Relaxed structures: Ru2Ni3CuAl6

One point defect at a time was put into Ru2Ni3CuAl6: Ni-on-Cu antisite; Ru vacancy (site 1 of 2); Cu-on-Ru antisite (site 2 of 2). The perfect cell has 48 atoms. Its lattice was held, and the atoms relaxed.

Ru2Ni3CuAl6 (P4mm), relaxed in r2SCAN+rVV10:
{"group": "P4mm", "cell": {"a": 2.945, "c": 17.16}, "sites": [["Al", "1b", 0.5, 0.5, 0.0011], ["Al", "1b", 0.5, 0.5, 0.1718], ["Al", "1b", 0.5, 0.5, 0.3353], ["Al", "1b", 0.5, 0.5, 0.4951], ["Al", "1b", 0.5, 0.5, 0.667], ["Al", "1b", 0.5, 0.5, 0.83], ["Cu", "1a", 0, 0, 0.5816], ["Ni", "1a", 0, 0, 0.2563], ["Ni", "1a", 0, 0, 0.4151], ["Ni", "1a", 0, 0, 0.7448], ["Ru", "1a", 0, 0, 0.0896], ["Ru", "1a", 0, 0, 0.9125]]}

A neutral Ni-on-Cu antisite in Ru2Ni3CuAl6 (P4mm), 48-atom cell, relaxed in r2SCAN:
{"group": "I4mm", "cell": {"a": 5.903, "c": 34.388}, "sites": [["Al", "8c", 0.247, 0.247, 0.5019], ["Al", "8c", 0.2471, 0.2471, 0.417], ["Al", "8c", 0.2493, 0.2493, 0.0822], ["Al", "8c", 0.2493, 0.2493, 0.8351], ["Al", "8c", 0.2498, 0.2498, 0.2496], ["Al", "8c", 0.25, 0.25, 0.6642], ["Cu", "2a", 0, 0, 0.9592], ["Cu", "4b", 0, 0.5, 0.4591], ["Ni", "2a", 0, 0, 0.0416], ["Ni", "2a", 0, 0, 0.1218], ["Ni", "2a", 0, 0, 0.3774], ["Ni", "2a", 0, 0, 0.459], ["Ni", "2a", 0, 0, 0.5425], ["Ni", "2a", 0, 0, 0.6217], ["Ni", "2a", 0, 0, 0.8783], ["Ni", "4b", 0, 0.5, 0.0424], ["Ni", "4b", 0, 0.5, 0.1219], ["Ni", "4b", 0, 0.5, 0.3777], ["Ru", "2a", 0, 0, 0.2053], ["Ru", "2a", 0, 0, 0.294], ["Ru", "2a", 0, 0, 0.7053], ["Ru", "2a", 0, 0, 0.7938], ["Ru", "4b", 0, 0.5, 0.2052], ["Ru", "4b", 0, 0.5, 0.2939]]}

A neutral Ni-on-Cu antisite in Ru2Ni3CuAl6 (P4mm), 48-atom cell, relaxed in PBEsol:
{"group": "I4mm", "cell": {"a": 5.893, "c": 34.378}, "sites": [["Al", "8c", 0.2469, 0.2469, 0.5019], ["Al", "8c", 0.2471, 0.2471, 0.417], ["Al", "8c", 0.2493, 0.2493, 0.8353], ["Al", "8c", 0.2493, 0.2493, 0.0822], ["Al", "8c", 0.2498, 0.2498, 0.2496], ["Al", "8c", 0.25, 0.25, 0.664], ["Cu", "2a", 0, 0, 0.9592], ["Cu", "4b", 0, 0.5, 0.4591], ["Ni", "2a", 0, 0, 0.0415], ["Ni", "2a", 0, 0, 0.1218], ["Ni", "2a", 0, 0, 0.3774], ["Ni", "2a", 0, 0, 0.459], ["Ni", "2a", 0, 0, 0.5425], ["Ni", "2a", 0, 0, 0.6217], ["Ni", "2a", 0, 0, 0.8783], ["Ni", "4b", 0, 0.5, 0.0424], ["Ni", "4b", 0, 0.5, 0.1219], ["Ni", "4b", 0, 0.5, 0.3777], ["Ru", "2a", 0, 0, 0.2053], ["Ru", "2a", 0, 0, 0.294], ["Ru", "2a", 0, 0, 0.7053], ["Ru", "2a", 0, 0, 0.7938], ["Ru", "4b", 0, 0.5, 0.2053], ["Ru", "4b", 0, 0.5, 0.2939]]}

A neutral Ni-on-Cu antisite in Ru2Ni3CuAl6 (P4mm), 48-atom cell, relaxed in r2SCAN+rVV10:
{"group": "I4mm", "cell": {"a": 5.89, "c": 34.32}, "sites": [["Al", "8c", 0.247, 0.247, 0.5018], ["Al", "8c", 0.2472, 0.2472, 0.4171], ["Al", "8c", 0.2493, 0.2493, 0.8352], ["Al", "8c", 0.2493, 0.2493, 0.0822], ["Al", "8c", 0.2498, 0.2498, 0.2496], ["Al", "8c", 0.25, 0.25, 0.6641], ["Cu", "2a", 0, 0, 0.9592], ["Cu", "4b", 0, 0.5, 0.4591], ["Ni", "2a", 0, 0, 0.0416], ["Ni", "2a", 0, 0, 0.1218], ["Ni", "2a", 0, 0, 0.3774], ["Ni", "2a", 0, 0, 0.459], ["Ni", "2a", 0, 0, 0.5425], ["Ni", "2a", 0, 0, 0.6217], ["Ni", "2a", 0, 0, 0.8783], ["Ni", "4b", 0, 0.5, 0.0424], ["Ni", "4b", 0, 0.5, 0.1218], ["Ni", "4b", 0, 0.5, 0.3777], ["Ru", "2a", 0, 0, 0.2053], ["Ru", "2a", 0, 0, 0.294], ["Ru", "2a", 0, 0, 0.7053], ["Ru", "2a", 0, 0, 0.7938], ["Ru", "4b", 0, 0.5, 0.2052], ["Ru", "4b", 0, 0.5, 0.2939]]}

A neutral Ru vacancy (site 1 of 2) in Ru2Ni3CuAl6 (P4mm), 48-atom cell, relaxed in r2SCAN:
{"group": "I4mm", "cell": {"a": 5.903, "c": 34.388}, "sites": [["Al", "8c", 0.2461, 0.2461, 0.665], ["Al", "8c", 0.2482, 0.2482, 0.2493], ["Al", "8c", 0.2494, 0.2494, 0.0829], ["Al", "8c", 0.2499, 0.2499, 0.3344], ["Al", "8c", 0.25, 0.25, 0.0027], ["Al", "8c", 0.25, 0.25, 0.9162], ["Cu", "2a", 0, 0, 0.4592], ["Cu", "2a", 0, 0, 0.9593], ["Cu", "4b", 0, 0.5, 0.4591], ["Ni", "2a", 0, 0, 0.0425], ["Ni", "2a", 0, 0, 0.1222], ["Ni", "2a", 0, 0, 0.3774], ["Ni", "2a", 0, 0, 0.5422], ["Ni", "2a", 0, 0, 0.6215], ["Ni", "2a", 0, 0, 0.8773], ["Ni", "4b", 0, 0.5, 0.043], ["Ni", "4b", 0, 0.5, 0.123], ["Ni", "4b", 0, 0.5, 0.3771], ["Ru", "2a", 0, 0, 0.2048], ["Ru", "2a", 0, 0, 0.2939], ["Ru", "2a", 0, 0, 0.7927], ["Ru", "4b", 0, 0.5, 0.2052], ["Ru", "4b", 0, 0.5, 0.2927]]}

A neutral Ru vacancy (site 1 of 2) in Ru2Ni3CuAl6 (P4mm), 48-atom cell, relaxed in PBEsol:
{"group": "I4mm", "cell": {"a": 5.893, "c": 34.378}, "sites": [["Al", "8c", 0.2453, 0.2453, 0.665], ["Al", "8c", 0.2492, 0.2492, 0.083], ["Al", "8c", 0.2493, 0.2493, 0.2491], ["Al", "8c", 0.2496, 0.2496, 0.3344], ["Al", "8c", 0.2499, 0.2499, 0.9161], ["Al", "8c", 0.25, 0.25, 0.5027], ["Cu", "2a", 0, 0, 0.4593], ["Cu", "2a", 0, 0, 0.9593], ["Cu", "4b", 0, 0.5, 0.4591], ["Ni", "2a", 0, 0, 0.0425], ["Ni", "2a", 0, 0, 0.1224], ["Ni", "2a", 0, 0, 0.3774], ["Ni", "2a", 0, 0, 0.5423], ["Ni", "2a", 0, 0, 0.6214], ["Ni", "2a", 0, 0, 0.8773], ["Ni", "4b", 0, 0.5, 0.0431], ["Ni", "4b", 0, 0.5, 0.1231], ["Ni", "4b", 0, 0.5, 0.377], ["Ru", "2a", 0, 0, 0.2048], ["Ru", "2a", 0, 0, 0.2937], ["Ru", "2a", 0, 0, 0.7929], ["Ru", "4b", 0, 0.5, 0.2053], ["Ru", "4b", 0, 0.5, 0.2926]]}

A neutral Ru vacancy (site 1 of 2) in Ru2Ni3CuAl6 (P4mm), 48-atom cell, relaxed in r2SCAN+rVV10:
{"group": "I4mm", "cell": {"a": 5.89, "c": 34.32}, "sites": [["Al", "8c", 0.2458, 0.2458, 0.6649], ["Al", "8c", 0.2486, 0.2486, 0.2492], ["Al", "8c", 0.2494, 0.2494, 0.0829], ["Al", "8c", 0.2498, 0.2498, 0.3345], ["Al", "8c", 0.2499, 0.2499, 0.9162], ["Al", "8c", 0.25, 0.25, 0.0026], ["Cu", "2a", 0, 0, 0.4593], ["Cu", "2a", 0, 0, 0.9593], ["Cu", "4b", 0, 0.5, 0.4591], ["Ni", "2a", 0, 0, 0.0425], ["Ni", "2a", 0, 0, 0.1223], ["Ni", "2a", 0, 0, 0.3774], ["Ni", "2a", 0, 0, 0.5422], ["Ni", "2a", 0, 0, 0.6214], ["Ni", "2a", 0, 0, 0.8773], ["Ni", "4b", 0, 0.5, 0.043], ["Ni", "4b", 0, 0.5, 0.1229], ["Ni", "4b", 0, 0.5, 0.3771], ["Ru", "2a", 0, 0, 0.2048], ["Ru", "2a", 0, 0, 0.2939], ["Ru", "2a", 0, 0, 0.7928], ["Ru", "4b", 0, 0.5, 0.2053], ["Ru", "4b", 0, 0.5, 0.2927]]}

A neutral Cu-on-Ru antisite (site 2 of 2) in Ru2Ni3CuAl6 (P4mm), 48-atom cell, relaxed in r2SCAN:
{"group": "I4mm", "cell": {"a": 5.903, "c": 34.388}, "sites": [["Al", "8c", 0.2436, 0.2436, 0.7488], ["Al", "8c", 0.247, 0.247, 0.8352], ["Al", "8c", 0.2482, 0.2482, 0.1644], ["Al", "8c", 0.2488, 0.2488, 0.4163], ["Al", "8c", 0.2493, 0.2493, 0.0026], ["Al", "8c", 0.2498, 0.2498, 0.5825], ["Cu", "2a", 0, 0, 0.292], ["Cu", "2a", 0, 0, 0.4601], ["Cu", "2a", 0, 0, 0.9589], ["Cu", "4b", 0, 0.5, 0.4591], ["Ni", "2a", 0, 0, 0.0426], ["Ni", "2a", 0, 0, 0.1223], ["Ni", "2a", 0, 0, 0.3765], ["Ni", "2a", 0, 0, 0.5423], ["Ni", "2a", 0, 0, 0.6218], ["Ni", "2a", 0, 0, 0.8783], ["Ni", "4b", 0, 0.5, 0.0426], ["Ni", "4b", 0, 0.5, 0.1221], ["Ni", "4b", 0, 0.5, 0.3771], ["Ru", "2a", 0, 0, 0.2074], ["Ru", "2a", 0, 0, 0.704], ["Ru", "2a", 0, 0, 0.7939], ["Ru", "4b", 0, 0.5, 0.2056], ["Ru", "4b", 0, 0.5, 0.2937]]}

A neutral Cu-on-Ru antisite (site 2 of 2) in Ru2Ni3CuAl6 (P4mm), 48-atom cell, relaxed in PBEsol:
{"group": "I4mm", "cell": {"a": 5.893, "c": 34.378}, "sites": [["Al", "8c", 0.2438, 0.2438, 0.7489], ["Al", "8c", 0.2474, 0.2474, 0.8352], ["Al", "8c", 0.2482, 0.2482, 0.1643], ["Al", "8c", 0.2488, 0.2488, 0.4163], ["Al", "8c", 0.2493, 0.2493, 0.0026], ["Al", "8c", 0.2498, 0.2498, 0.5826], ["Cu", "2a", 0, 0, 0.2919], ["Cu", "2a", 0, 0, 0.4601], ["Cu", "2a", 0, 0, 0.9589], ["Cu", "4b", 0, 0.5, 0.459], ["Ni", "2a", 0, 0, 0.0426], ["Ni", "2a", 0, 0, 0.1222], ["Ni", "2a", 0, 0, 0.3766], ["Ni", "2a", 0, 0, 0.5423], ["Ni", "2a", 0, 0, 0.6219], ["Ni", "2a", 0, 0, 0.8782], ["Ni", "4b", 0, 0.5, 0.0426], ["Ni", "4b", 0, 0.5, 0.1222], ["Ni", "4b", 0, 0.5, 0.377], ["Ru", "2a", 0, 0, 0.2074], ["Ru", "2a", 0, 0, 0.704], ["Ru", "2a", 0, 0, 0.7939], ["Ru", "4b", 0, 0.5, 0.2057], ["Ru", "4b", 0, 0.5, 0.2937]]}

A neutral Cu-on-Ru antisite (site 2 of 2) in Ru2Ni3CuAl6 (P4mm), 48-atom cell, relaxed in r2SCAN+rVV10:
{"group": "I4mm", "cell": {"a": 5.89, "c": 34.32}, "sites": [["Al", "8c", 0.2438, 0.2438, 0.7488], ["Al", "8c", 0.2472, 0.2472, 0.8353], ["Al", "8c", 0.2483, 0.2483, 0.1643], ["Al", "8c", 0.2488, 0.2488, 0.4164], ["Al", "8c", 0.2493, 0.2493, 0.0025], ["Al", "8c", 0.2498, 0.2498, 0.5825], ["Cu", "2a", 0, 0, 0.292], ["Cu", "2a", 0, 0, 0.4601], ["Cu", "2a", 0, 0, 0.9589], ["Cu", "4b", 0, 0.5, 0.4591], ["Ni", "2a", 0, 0, 0.0426], ["Ni", "2a", 0, 0, 0.1223], ["Ni", "2a", 0, 0, 0.3765], ["Ni", "2a", 0, 0, 0.5423], ["Ni", "2a", 0, 0, 0.6218], ["Ni", "2a", 0, 0, 0.8782], ["Ni", "4b", 0, 0.5, 0.0426], ["Ni", "4b", 0, 0.5, 0.1221], ["Ni", "4b", 0, 0.5, 0.3771], ["Ru", "2a", 0, 0, 0.2073], ["Ru", "2a", 0, 0, 0.704], ["Ru", "2a", 0, 0, 0.7939], ["Ru", "4b", 0, 0.5, 0.2056], ["Ru", "4b", 0, 0.5, 0.2937]]}
